Crystal record: VMoSi4 (P4/mmm)

This crystal was built from MoSi2 (I4/mmm) by making a 1 + 1 superlattice of Mo and V (001) planes.

Structure relaxed by r2SCAN in our DFT code. Relaxed separately: the hybrid HSE06 (our DFT code).

Computing times, on virtual CPUs of a shared AMD EPYC server
Method | k-points | One run
r2SCAN (our DFT code) | 12×12×5 | 27 s on 1 CPU
r2SCAN+rVV10 (our DFT code) | 12×12×5 | 25 s on 1 CPU
HSE06 (our DFT code) | 11×11×5 | 33 s on 4 CPUs
One run is the wall time to compute the 6-atom cell from scratch, at fixed geometry with those k-points, plus any analysis of its bands, orbitals and charges, which differs between methods.

The plasma energy is the unscreened one, from the bands' slopes on the Fermi surface, which was sampled on a fine grid of its own, and not on the k-mesh. It is not the plasmon's energy, which is shifted by transitions between bands. Among metals that have been measured, Drude fits to optical data mostly come within 10% of such values for simple and noble metals. They are up to about 40% lower for transition metals and their compounds, and lower still for strongly correlated ones. The mean over directions is a root mean square. The resistivity is only the part that phonons cause in a perfect, ordered crystal, by the Boltzmann equation with harmonic phonons and no thermal expansion. In tests, half of 74 compounds measured 1.1 to 2 times r2SCAN's value, or 1.2 to 2.1 times PBEsol's, in part from their defects. A quarter measured more, carbides often several times as much, and a few about a third less than was computed. The mean over directions is the inverse of the mean conductivity, and is near a polycrystal's value. HSE06 tends to make a metal's bands too wide and its moments too large, so a GGA is often nearer to measurement.

Method | Formation energy (eV/atom) | Volume per atom (Å³) | Resistivity from phonons at 300 K (mean over directions), in μΩ cm | Drude plasma energy (mean over directions), in eV
r2SCAN | −0.433 | 12.96 | 18.5 | 3.43
HSE06 | −0.501 | 12.85 | n/a | n/a

It has no band gap in r2SCAN, and the states at the Fermi level are mainly V d and Mo d. It has none in HSE06 either. GAM in the program VASP disagrees on the formation energy, giving −1.181 eV/atom.

At 0 K, r2SCAN finds no imaginary vibration in a supercell of 192 atoms.

The crystal is tetragonal (P4/mmm). Its primitive cell in fractional coordinates:
a, b, c = 3.16, 3.16, 7.789 Å; α, β, γ = 90°, 90°, 90°
Si 0 0 0.3299
Si 0.5 0.5 0.8398
Si 0.5 0.5 0.1602
Si 0 0 0.6701
V 0 0 0
Mo 0.5 0.5 0.5